Computed properties of Pb6S5Se (C2/m)

The starting structure is that of PbS (Fm-3m), with 1/6 of the S replaced by Se in one ordered arrangement.

How was it computed?
Structure relaxed by PBEsol in the program GPAW. Also run on that structure: the hybrid HSE06@PBE (GPAW). Relaxed separately: the machine-learned potential PET-OMat-S.

Computing times, on virtual CPUs of a shared server
Method | k-points | One run
PBEsol (GPAW) | 4×4×4 | 6.2 min on 2 CPUs
r2SCAN (VASP) | 4×4×4 | not given
HSE06@PBE (GPAW) | 2×2×2 | 2.4 min on 4 CPUs
PET-OMat-S | n/a | under 1 s on 1 CPU
One run is the wall time to compute the 12-atom cell from scratch, at fixed geometry with those k-points, plus any analysis of its bands, orbitals and charges, which differs between methods.

Spin-orbit coupling is left out of the properties listed below, though the crystal holds Pb. The formation energy's elemental references include the S8 molecule.

Where are the atoms?
The crystal is monoclinic (C2/m). Its primitive cell in extended XYZ format, in Å:
12
Lattice="3.6305 -6.2915 -0.0014 3.6305 6.2915 -0.0014 -2.4229 0 6.8468" pbc="T T T"
S 3.63 -2.111 -0.001
S 2.419 4.23 3.422
S 3.63 2.111 -0.001
S 2.419 -4.23 3.422
S 2.419 0 3.422
Se 0 0 0
Pb 3.604 -2.137 5.114
Pb 1.234 -2.137 1.73
Pb 3.604 2.137 5.114
Pb 1.234 2.137 1.73
Pb 0.044 0 5.106
Pb 4.794 0 1.738

Pb has 5 S at 2.91 to 2.98 and 1 Se at 3.01 to 3.02 Å.

What is known of its stability?
The polar vibrations of monochalcogenides of Ge, Sn or Pb are sensitive to the pseudopotential, the basis and, with a narrow gap or none, the k-mesh. Under one functional, two programs can differ on them by tens of cm⁻¹, and even on whether the cell is stable, so a difference between methods needn't come from the functional. At 0 K, PBEsol finds no imaginary vibration at the zone centre.

What does the calculation predict?
Property | Method and value
Band gap (eV) | PBEsol gives 0.12, HSE06@PBE gives 0.63
Formation energy (eV/atom) | PBEsol gives −0.548, PET-OMat-S gives −0.552
Volume per atom (Å³) | PBEsol gives 26.06, PET-OMat-S gives 27.57
Bulk modulus (GPa) | PBEsol gives 59, PET-OMat-S gives 49
Shear modulus (GPa) | PBEsol gives 32, PET-OMat-S gives 25
Debye temperature from elasticity (K) | PBEsol gives 227, PET-OMat-S gives 203

The PBEsol gap is so narrow that the bands may be crossed or inverted.